Trigonal Ag3Cu2Al2 from first principles

The starting structure is that of Cu (Fm-3m), with 3/7 of the Cu replaced by Ag and 2/7 of the Cu replaced by Al in one ordered arrangement.

The geometry is from r2SCAN (our DFT code, 500 eV cutoff) under symmetry constraints. Values from PBEsol (our DFT code) and the machine-learned potential PET-MAD-S 1.6 follow a separate relaxation.

Computing times, on virtual CPUs of a shared AMD EPYC server
Method | k-points | One run
r2SCAN (our DFT code) | 16×16×16 | 1.8 min on 4 CPUs
r2SCAN (VASP) | 16×16×16 | not given
PBEsol (our DFT code) | 16×16×16 | 2.5 min on 2 CPUs
HLE17 (VASP) | 16×16×16 | not given
r2SCAN+SOC (our DFT code) | 16×16×16 | 3 min on 8 CPUs
PET-MAD-S 1.6 | n/a | under 1 s on 1 CPU
One run is the wall time to compute the 7-atom cell from scratch, at fixed geometry with those k-points, plus any analysis of its bands, orbitals and charges, which differs between methods.

The density of states is a broadened average over interpolated bands, and can be 20% or more from the value at the Fermi level itself.

The crystal is trigonal (R3m). Its primitive cell in POSCAR format:
Ag3Cu2Al2
1.0
1.4148 2.4505 0
-1.4148 2.4505 0
0 -1.6337 15.2972
Al Cu Ag
2 2 3
Direct
0.571 0.571 0.7131
0.4311 0.4311 0.2933
0.0009 0.0009 0.0028
0.1401 0.1401 0.4204
0.2872 0.2872 0.8615
0.8548 0.8548 0.5643
0.7149 0.7149 0.1446

At 0 K, PBEsol finds no imaginary vibration at the zone centre. In r2SCAN it is unstable against its elements.

Property | r2SCAN | PBEsol | PET-MAD-S 1.6
Formation energy (eV/atom) | 0.037 | 0.004 | 0.039
Volume per atom (Å³) | 15.15 | 14.88 | 15.20
Bulk modulus (GPa) | n/a | n/a | 99
Density of states at E_F (states/eV per atom) | 0.27 | 0.29 | n/a
Highest phonon at Γ (cm⁻¹) | n/a | 298 | 300

It has no band gap in r2SCAN.